Relaxed structures: IrPtSi2

Films of IrPtSi2 with (100) faces were cut to different thicknesses. Each has the bulk's composition, and bare surfaces. Indices refer to the conventional cell of the ordered crystal (Pmn21). The in-plane lattice was held at the bulk's, and all atoms relaxed.

IrPtSi2 (Pmn21), relaxed in LDA (VASP):
{"group": "Pmn2_1", "cell": {"a": 3.534, "b": 5.409, "c": 6.003}, "sites": [["Ir", "2a", 0, 0.7496, 0.7998], ["Pt", "2a", 0, 0.251, 0.698], ["Si", "2a", 0, 0.4263, 0.0814], ["Si", "2a", 0, 0.9329, 0.4208]]}

The (100) surface of IrPtSi2 (Pmn21), 3.5 Å film, relaxed in LDA (VASP):
8
Lattice="5.4094 0 0 0 6.0026 0 0 0 14.7673" pbc="T T F"
Si 2.705 0 6.165
Si 0 3.001 6.165
Ir 1.352 1.501 7.384
Pt 4.057 1.501 7.384
Pt 1.352 4.502 7.384
Ir 4.057 4.502 7.384
Si 0 0 8.602
Si 2.705 3.001 8.602

The (100) surface of IrPtSi2 (Pmn21), 5.3 Å film, relaxed in LDA (VASP):
12
Lattice="5.4094 0 0 0 6.0026 0 0 0 16.5345" pbc="T T F"
Ir 1.311 1.233 6.623
Pt 4.005 1.77 6.603
Si 0.385 3.357 6.589
Si 3.073 5.619 6.563
Si 5.136 0.524 8.267
Si 2.382 2.486 8.267
Ir 4.073 4.279 8.267
Pt 1.372 4.767 8.267
Ir 1.311 1.233 9.911
Pt 4.005 1.77 9.931
Si 0.385 3.357 9.946
Si 3.073 5.619 9.971

The (100) surface of IrPtSi2 (Pmn21), 7.1 Å film, relaxed in LDA (VASP):
16
Lattice="5.4094 0 0 0 6.0026 0 0 0 18.3018" pbc="T T F"
Si 3.02 5.642 6.531
Pt 3.934 1.773 6.63
Si 0.325 3.33 6.564
Ir 1.243 1.225 6.7
Ir 4.033 4.257 8.15
Pt 1.333 4.783 8.209
Si 5.043 0.5 8.288
Si 2.33 2.502 8.304
Si 0.366 3.501 10.014
Si 3.08 5.503 9.998
Pt 4.076 1.781 10.093
Ir 1.376 1.255 10.151
Ir 4.167 4.226 11.601
Si 5.084 0.329 11.738
Pt 1.476 4.774 11.672
Si 2.39 2.64 11.77
